MgY2Ni4Si3 (P-4m2)

MgY2Ni4Si3 was modelled from MgY2Ni4Ge3 (P-4m2) by replacing Ge by Si.

Method
VASP relaxed the cell in r2SCAN, with PBE PAW potentials (Mg, Si, Ni, Y_sv), a 500 eV cutoff, Gaussian smearing of 0.1 eV. A copy was also relaxed with the machine-learned potential PET-OMat-S.

Computing times, on virtual CPUs of a shared Intel Xeon server
Method | k-points | One run
r2SCAN (VASP) | 8×8×3 | 4.6 min on 4 CPUs
OFR2 (VASP) | 8×8×3 | 7.3 min on 1 CPU
PET-OMat-S | n/a | under 1 s on 1 CPU
One run is the wall time to compute the 10-atom cell from scratch, at fixed geometry with those k-points, plus any analysis of its bands, orbitals and charges, which differs between methods.

The properties listed below are for a state with no moment on Ni. The density of states is a broadened average over interpolated bands, and can be 20% or more from the value at the Fermi level itself.

Properties
Property | r2SCAN | PET-OMat-S
Formation energy (eV/atom) | −0.723 | −0.700
Volume per atom (Å³) | 15.37 | 15.56
Bulk modulus (GPa) | n/a | 121
Density of states at E_F (states/eV per atom) | 0.56 | n/a

It has no band gap in r2SCAN.

Stability
At 0 K, PET-OMat-S finds no imaginary vibration in a supercell of 40 atoms.

Structure
The crystal is tetragonal (P-4m2). Its primitive cell in JSON:
{"lattice_angstrom": [[3.99, 0.0, 0.0], [0.0, 3.99, 0.0], [0.0, 0.0, 9.6536]], "species": ["Mg", "Ni", "Ni", "Ni", "Ni", "Si", "Si", "Si", "Y", "Y"], "fractional": [[0.0, 0.0, 0.0], [0.5, 0.5, 0.5], [0.0, 0.0, 0.5], [0.0, 0.5, 0.8574], [0.5, 0.0, 0.1426], [0.5, 0.5, 0.0], [0.0, 0.5, 0.6237], [0.5, 0.0, 0.3763], [0.0, 0.5, 0.2597], [0.5, 0.0, 0.7403]]}